Relaxed structures: RbMnSe2

In RbMnSe2, every Mn atom was replaced by Co or Ni. Each began in the structure of RbMnSe2, and the atoms and the lattice relaxed within its symmetry.

RbMnSe2 (I-4m2), spin-polarized, relaxed in r2SCAN (our DFT code):
{"group": "I-4m2", "cell": {"a": 3.971, "c": 14.415}, "sites": [["Mn", "2d", 0, 0.5, 0.75], ["Rb", "2a", 0, 0, 0], ["Se", "4e", 0, 0, 0.3504]]}

RbMnSe2 (I-4m2), spin-polarized, relaxed in AM05 (VASP):
{"group": "I-4m2", "cell": {"a": 3.988, "c": 13.901}, "sites": [["Mn", "2d", 0, 0.5, 0.75], ["Rb", "2a", 0, 0, 0], ["Se", "4e", 0, 0, 0.3468]]}

RbMnSe2 (I-4m2), spin-polarized, relaxed in r2SCAN+rVV10 (our DFT code):
{"group": "I-4m2", "cell": {"a": 3.935, "c": 14.313}, "sites": [["Mn", "2d", 0, 0.5, 0.75], ["Rb", "2a", 0, 0, 0], ["Se", "4e", 0, 0, 0.3515]]}

RbMnSe2 (I-4m2), spin-polarized, relaxed in HSE06 (our DFT code):
{"group": "I-4m2", "cell": {"a": 3.918, "c": 15.22}, "sites": [["Mn", "2d", 0, 0.5, 0.75], ["Rb", "2a", 0, 0, 0], ["Se", "4e", 0, 0, 0.3528]]}

RbMnSe2 (I-4m2), spin-polarized, relaxed in LDA (CP2K):
{"group": "I-4m2", "cell": {"a": 3.891, "c": 13.69}, "sites": [["Mn", "2d", 0, 0.5, 0.75], ["Rb", "2a", 0, 0, 0], ["Se", "4e", 0, 0, 0.3508]]}

RbCoSe2 (I-4m2), relaxed in OFR2 (VASP):
{"group": "I-4m2", "cell": {"a": 3.961, "c": 12.447}, "sites": [["Co", "2d", 0, 0.5, 0.75], ["Rb", "2a", 0, 0, 0], ["Se", "4e", 0, 0, 0.3341]]}

RbCoSe2 (I-4m2), relaxed in HSE06 (our DFT code):
{"group": "I-4m2", "cell": {"a": 4.03, "c": 12.619}, "sites": [["Co", "2d", 0, 0.5, 0.75], ["Rb", "2a", 0, 0, 0], ["Se", "4e", 0, 0, 0.3296]]}

RbCoSe2 (I-4m2), relaxed in LDA (CP2K):
{"group": "I-4m2", "cell": {"a": 3.945, "c": 12.09}, "sites": [["Co", "2d", 0, 0.5, 0.75], ["Rb", "2a", 0, 0, 0], ["Se", "4e", 0, 0, 0.3352]]}

RbNiSe2 (I-4m2), unstable to distortion according to a learned potential, relaxed in PBEsol (our DFT code):
{"group": "I-4m2", "cell": {"a": 4.057, "c": 11.921}, "sites": [["Ni", "2d", 0, 0.5, 0.75], ["Rb", "2a", 0, 0, 0], ["Se", "4e", 0, 0, 0.3336]]}

RbNiSe2 (I-4m2), unstable to distortion according to a learned potential, relaxed in AM05 (VASP):
{"group": "I-4m2", "cell": {"a": 4.073, "c": 12.143}, "sites": [["Ni", "2d", 0, 0.5, 0.75], ["Rb", "2a", 0, 0, 0], ["Se", "4e", 0, 0, 0.3313]]}

RbNiSe2 (I-4m2), unstable to distortion according to a learned potential, relaxed in r2SCAN+rVV10 (our DFT code):
{"group": "I-4m2", "cell": {"a": 4.061, "c": 12.058}, "sites": [["Ni", "2d", 0, 0.5, 0.75], ["Rb", "2a", 0, 0, 0], ["Se", "4e", 0, 0, 0.334]]}

RbNiSe2 (I-4m2), unstable to distortion according to a learned potential, relaxed in OFR2 (VASP):
{"group": "I-4m2", "cell": {"a": 4.06, "c": 11.955}, "sites": [["Ni", "2d", 0, 0.5, 0.75], ["Rb", "2a", 0, 0, 0], ["Se", "4e", 0, 0, 0.3342]]}

RbNiSe2 (I-4m2), unstable to distortion according to a learned potential, relaxed in HSE06 (our DFT code):
{"group": "I-4m2", "cell": {"a": 4.191, "c": 11.915}, "sites": [["Ni", "2d", 0, 0.5, 0.75], ["Rb", "2a", 0, 0, 0], ["Se", "4e", 0, 0, 0.3248]]}

RbNiSe2 (I-4m2), unstable to distortion according to a learned potential, relaxed in LDA (CP2K):
{"group": "I-4m2", "cell": {"a": 4.027, "c": 11.568}, "sites": [["Ni", "2d", 0, 0.5, 0.75], ["Rb", "2a", 0, 0, 0], ["Se", "4e", 0, 0, 0.3359]]}
